Relaxed structures: Sr2YRh4Sb3

One point defect at a time was put into Sr2YRh4Sb3: Sr vacancy; Sr-on-Rh antisite (site 3 of 3); Sr interstitial. The perfect cell has 30 atoms. Its lattice was held, and the atoms relaxed.

Sr2YRh4Sb3 (P-4m2), relaxed in r2SCAN:
{"group": "P-4m2", "cell": {"a": 4.456, "c": 11.324}, "sites": [["Rh", "1c", 0.5, 0.5, 0.5], ["Rh", "1d", 0, 0, 0.5], ["Rh", "2g", 0, 0.5, 0.1444], ["Sb", "1b", 0.5, 0.5, 0], ["Sb", "2g", 0, 0.5, 0.3735], ["Sr", "2g", 0, 0.5, 0.736], ["Y", "1a", 0, 0, 0]]}

Sr2YRh4Sb3 (P-4m2), relaxed in PBEsol:
{"group": "P-4m2", "cell": {"a": 4.406, "c": 11.285}, "sites": [["Rh", "1c", 0.5, 0.5, 0.5], ["Rh", "1d", 0, 0, 0.5], ["Rh", "2g", 0, 0.5, 0.1439], ["Sb", "1b", 0.5, 0.5, 0], ["Sb", "2g", 0, 0.5, 0.3724], ["Sr", "2g", 0, 0.5, 0.7372], ["Y", "1a", 0, 0, 0]]}

A neutral Sr vacancy in Sr2YRh4Sb3 (P-4m2), 30-atom cell, relaxed in r2SCAN:
29
Lattice="4.4559 4.4559 0 -8.9118 4.4559 0 0 0 11.3239" pbc="T T T"
Sb -2.228 6.684 0.031
Y 0.066 0.144 0.187
Y -0.066 4.312 0.187
Rh -2.343 4.438 1.623
Rh -6.568 4.474 1.623
Rh 2.228 4.456 1.599
Sr -4.484 2.26 2.985
Sr -4.428 6.651 2.985
Sb -2.172 4.396 4.221
Sb -6.74 4.516 4.221
Sb 2.228 4.456 4.186
Rh -4.456 4.456 5.622
Rh -2.228 6.684 5.614
Rh -2.229 2.197 5.66
Rh 2.229 2.259 5.66
Rh 4.429 4.442 5.66
Rh 0.027 4.47 5.66
Sb -4.455 2.24 7.077
Sb 0 2.228 7.078
Sb -4.457 6.671 7.077
Sr -2.2 4.442 8.324
Sr -6.712 4.47 8.324
Sr 2.228 4.456 8.41
Rh 0 2.228 9.708
Rh -0.062 6.601 9.688
Rh -4.394 6.767 9.688
Y -4.456 4.456 11.209
Sb -2.32 2.171 11.287
Sb -6.591 6.741 11.287

A neutral Sr vacancy in Sr2YRh4Sb3 (P-4m2), 30-atom cell, relaxed in PBEsol:
29
Lattice="4.4056 4.4056 0 -8.8112 4.4056 0 0 0 11.2849" pbc="T T T"
Sb -2.203 6.608 0.05
Y 0.072 0.138 0.182
Y -0.072 4.268 0.182
Rh -6.482 4.435 1.612
Rh -2.329 4.377 1.612
Rh 2.203 4.406 1.584
Sr -4.439 2.239 2.963
Sr -4.372 6.572 2.963
Sb -2.14 4.34 4.194
Sb 2.203 4.406 4.155
Sb -6.672 4.471 4.194
Rh -2.205 2.169 5.647
Rh 2.205 2.236 5.647
Rh -4.406 4.406 5.597
Rh 0.031 4.42 5.647
Rh 4.375 4.391 5.647
Rh -2.203 6.608 5.59
Sb -4.41 2.22 7.065
Sb 0 2.203 7.07
Sb -4.401 6.591 7.065
Sr -6.638 4.423 8.304
Sr -2.173 4.388 8.304
Sr 2.203 4.406 8.393
Rh 0 2.203 9.681
Rh -0.075 6.516 9.66
Rh -4.331 6.701 9.66
Y -4.406 4.406 11.149
Sb -2.295 2.143 11.244
Sb -6.516 6.668 11.244

A neutral Sr-on-Rh antisite (site 3 of 3) in Sr2YRh4Sb3 (P-4m2), 30-atom cell, relaxed in r2SCAN:
30
Lattice="4.4559 4.4559 0 -8.9118 4.4559 0 0 0 11.3239" pbc="T T T"
Y -4.343 4.282 0.068
Y -4.575 8.65 0.127
Y -0.393 4.606 0.605
Sb -6.66 6.302 0.569
Rh -6.627 3.847 1.638
Rh 2.09 4.336 1.703
Rh -2.357 5.499 1.871
Sr -0.083 2.097 3.112
Sr -4.272 2.332 3.184
Sr -4.622 6.647 3.189
Sb -6.668 4.3 4.196
Sb 2.123 4.362 4.309
Sb -2.246 4.591 4.26
Rh -2.262 2.277 5.567
Rh -0.104 4.694 5.606
Rh -6.538 6.474 5.552
Rh -4.467 8.89 5.562
Rh -4.429 4.439 5.691
Rh -2.326 6.731 5.801
Sb 0.109 2.354 6.687
Sb -4.495 2.273 7.137
Sb -4.547 6.708 7.161
Sr 2.48 4.792 7.925
Sr -6.714 4.413 8.24
Sr -2.3 4.487 8.18
Sr 0.688 3.005 9.614
Rh 0.029 6.383 9.695
Rh -4.876 6.632 9.736
Sb -2.343 6.669 10.789
Sb -2.17 1.942 11.105

A neutral Sr-on-Rh antisite (site 3 of 3) in Sr2YRh4Sb3 (P-4m2), 30-atom cell, relaxed in PBEsol:
30
Lattice="4.4056 4.4056 0 -8.8112 4.4056 0 0 0 11.2849" pbc="T T T"
Y -4.305 4.239 0.065
Y -4.505 8.594 0.117
Y -0.376 4.569 0.578
Sb -6.568 6.257 0.579
Rh -6.554 3.81 1.638
Rh 2.088 4.33 1.655
Rh -2.336 5.432 1.854
Sr -0.038 2.116 3.091
Sr -4.25 2.317 3.175
Sr -4.552 6.574 3.171
Sb -6.599 4.285 4.185
Sb 2.157 4.4 4.217
Sb -2.193 4.52 4.232
Rh -6.544 6.525 5.513
Rh -4.404 8.736 5.545
Rh -2.244 2.273 5.562
Rh -0.023 4.495 5.608
Rh -4.414 4.424 5.669
Rh -2.27 6.621 5.768
Sb 0.057 2.211 6.786
Sb -4.426 2.215 7.086
Sb -4.507 6.619 7.14
Sr 2.407 4.676 7.941
Sr -6.632 4.344 8.209
Sr -2.283 4.426 8.172
Sr 0.648 2.944 9.616
Rh 0.022 6.322 9.638
Rh -4.832 6.55 9.707
Sb -2.328 6.604 10.748
Sb -2.155 1.949 11.062

A neutral Sr interstitial in Sr2YRh4Sb3 (P-4m2), 30-atom cell, relaxed in r2SCAN:
31
Lattice="4.4559 4.4559 0 -8.9118 4.4559 0 0 0 11.3239" pbc="T T T"
Y -4.38 4.486 0.055
Sb -2.212 2.238 0.551
Rh -2.159 4.72 1.627
Sr -3.349 7.516 1.597
Rh 2.432 4.237 1.663
Rh -6.461 5.524 1.856
Sr -0.069 2.208 3.149
Sr -4.439 2.294 3.081
Sr -4.667 6.498 3.807
Sb -2.223 4.51 4.218
Sb 2.138 4.452 4.232
Sb -6.799 4.408 4.341
Rh -2.296 2.271 5.56
Rh -0.015 4.417 5.679
Rh 4.298 4.524 5.68
Rh -2.059 6.652 5.699
Rh 2.145 2.217 5.812
Rh -4.498 4.401 5.77
Sb -0.137 2.208 7.096
Sb -4.365 6.753 7.065
Sb 0.1 6.616 7.155
Sr -2.238 4.516 8.092
Sr 2.167 4.283 8.185
Sr -6.567 4.512 8.169
Rh -0.983 2.315 9.511
Rh -4.151 6.823 9.612
Rh -3.786 2.117 9.706
Sb -1.792 6.484 10.639
Y 0.121 0.514 10.873
Sb -6.308 6.895 11.012
Y 0.169 4.297 11.321

A neutral Sr interstitial in Sr2YRh4Sb3 (P-4m2), 30-atom cell, relaxed in PBEsol:
31
Lattice="4.4056 4.4056 0 -8.8112 4.4056 0 0 0 11.2849" pbc="T T T"
Y 0.167 4.247 0.021
Y -4.339 4.434 0.047
Sb -2.186 2.202 0.572
Rh -2.132 4.676 1.621
Sr -3.319 7.423 1.582
Rh 2.417 4.142 1.655
Rh -6.389 5.491 1.826
Sr -0.072 2.181 3.129
Sr -4.391 2.263 3.064
Sr -4.597 6.446 3.795
Sb 2.118 4.39 4.208
Sb -2.2 4.458 4.197
Sb -6.702 4.374 4.278
Rh -2.263 2.229 5.54
Rh -0.117 0.064 5.664
Rh -4.437 4.341 5.731
Rh -0.024 4.39 5.662
Rh -2.068 6.601 5.691
Rh 2.108 2.192 5.783
Sb -4.341 6.66 7.048
Sb -0.138 2.194 7.097
Sb 0.094 6.551 7.154
Sr -6.509 4.455 8.15
Sr -2.217 4.467 8.07
Sr 2.144 4.254 8.157
Rh -0.951 2.308 9.512
Rh -4.104 6.733 9.575
Rh -3.723 2.1 9.686
Sb -1.769 6.405 10.607
Y 0.12 0.481 10.852
Sb -6.267 6.813 10.923
